Relaxed structures: NbAs2

One point defect at a time was put into NbAs2: Nb vacancy; As-on-Nb antisite. The perfect cell has 27 atoms. Its lattice was held, and the atoms relaxed.

A neutral Nb vacancy in NbAs2 (I4/mmm), 27-atom cell, relaxed in PBE+D3(BJ) (VASP):
{"group": "I4/mmm", "cell": {"a": 10.18, "c": 8.458}, "sites": [["As", "4e", 0, 0, 0.3426], ["As", "16m", 0.1665, 0.1665, 0.1597], ["As", "16n", 0, 0.3328, 0.3375], ["Nb", "8h", 0.1686, 0.1686, 0.5], ["Nb", "8i", 0, 0.3363, 0]]}

A neutral As-on-Nb antisite in NbAs2 (I4/mmm), 27-atom cell, relaxed in PBE+D3(BJ) (VASP):
27
Lattice="-5.0899 5.0899 -4.2289 -5.0899 -5.0899 4.2289 5.0899 5.0899 4.2289" pbc="T T T"
As -5.151 1.69 -1.373
As -1.746 5.094 -1.383
As -1.703 1.66 -1.328
Nb -3.479 0.004 0
Nb -3.433 3.394 -0.007
Nb -0.055 3.444 -0.005
Nb -0.055 6.745 -0.005
As -9.705 0.004 0.218
As -5.142 1.696 1.373
As -1.766 1.709 1.367
As -1.759 5.094 1.37
As 1.648 5.094 1.38
As 1.752 1.855 1.465
As 1.752 8.334 1.465
As -3.373 -3.294 2.805
As -3.373 3.302 2.805
As -3.441 0.004 2.856
As -0.026 0.004 2.918
As -0.061 3.409 2.855
As 3.386 3.439 2.901
Nb -1.736 -1.694 4.231
Nb -1.736 1.703 4.231
Nb 1.657 1.705 4.222
Nb -1.724 5.094 4.223
As -0.042 0.004 5.611
As -0.052 3.402 5.602
As 3.323 3.39 5.595
